Relaxed structures: Sn2SbCl

In Sn2SbCl, every Cl atom was replaced by Br or I. Each began in the structure of Sn2SbCl, and the atoms and the lattice relaxed within its symmetry.

Sn2SbCl (P-6m2), relaxed in PBEsol (VASP):
{"group": "P-6m2", "cell": {"a": 4.29, "c": 7.38}, "sites": [["Cl", "1b", 0, 0, 0.5], ["Sb", "1e", "2/3", "1/3", 0], ["Sn", "2h", "1/3", "2/3", 0.2421]]}

Sn2SbCl (P-6m2), relaxed in r2SCAN (VASP):
{"group": "P-6m2", "cell": {"a": 4.321, "c": 7.564}, "sites": [["Cl", "1b", 0, 0, 0.5], ["Sb", "1e", "2/3", "1/3", 0], ["Sn", "2h", "1/3", "2/3", 0.2376]]}

Sn2SbCl (P-6m2), relaxed in LDA (SIESTA):
{"group": "P-6m2", "cell": {"a": 4.291, "c": 7.248}, "sites": [["Cl", "1b", 0, 0, 0.5], ["Sb", "1e", "2/3", "1/3", 0], ["Sn", "2h", "1/3", "2/3", 0.2462]]}

Sn2SbBr (P-6m2), relaxed in PBEsol (VASP):
{"group": "P-6m2", "cell": {"a": 4.259, "c": 7.839}, "sites": [["Br", "1b", 0, 0, 0.5], ["Sb", "1e", "2/3", "1/3", 0], ["Sn", "2h", "1/3", "2/3", 0.2296]]}

Sn2SbBr (P-6m2), relaxed in r2SCAN (VASP):
{"group": "P-6m2", "cell": {"a": 4.315, "c": 7.958}, "sites": [["Br", "1b", 0, 0, 0.5], ["Sb", "1e", "2/3", "1/3", 0], ["Sn", "2h", "1/3", "2/3", 0.2266]]}

Sn2SbBr (P-6m2), relaxed in LDA (SIESTA):
{"group": "P-6m2", "cell": {"a": 4.245, "c": 7.776}, "sites": [["Br", "1b", 0, 0, 0.5], ["Sb", "1e", "2/3", "1/3", 0], ["Sn", "2h", "1/3", "2/3", 0.2318]]}

Sn2SbI (P-6m2), relaxed in r2SCAN (VASP):
{"group": "P-6m2", "cell": {"a": 4.349, "c": 8.366}, "sites": [["I", "1b", 0, 0, 0.5], ["Sb", "1e", "2/3", "1/3", 0], ["Sn", "2h", "1/3", "2/3", 0.2143]]}

Sn2SbI (P-6m2), relaxed in LDA (SIESTA):
{"group": "P-6m2", "cell": {"a": 4.263, "c": 8.214}, "sites": [["I", "1b", 0, 0, 0.5], ["Sb", "1e", "2/3", "1/3", 0], ["Sn", "2h", "1/3", "2/3", 0.2184]]}

Sn2SbBr (P-6m2), held on the lattice of Sn2SbCl, relaxed in PBEsol (VASP):
{"group": "P-6m2", "cell": {"a": 4.317, "c": 7.287}, "sites": [["Br", "1b", 0, 0, 0.5], ["Sb", "1e", "2/3", "1/3", 0], ["Sn", "2h", "1/3", "2/3", 0.238]]}

Sn2SbBr (P-6m2), held on the lattice of Sn2SbCl, relaxed in r2SCAN (VASP):
{"group": "P-6m2", "cell": {"a": 4.336, "c": 7.52}, "sites": [["Br", "1b", 0, 0, 0.5], ["Sb", "1e", "2/3", "1/3", 0], ["Sn", "2h", "1/3", "2/3", 0.2333]]}

Sn2SbBr (P-6m2), held on the lattice of Sn2SbCl, relaxed in LDA (SIESTA):
{"group": "P-6m2", "cell": {"a": 4.313, "c": 7.173}, "sites": [["Br", "1b", 0, 0, 0.5], ["Sb", "1e", "2/3", "1/3", 0], ["Sn", "2h", "1/3", "2/3", 0.2409]]}
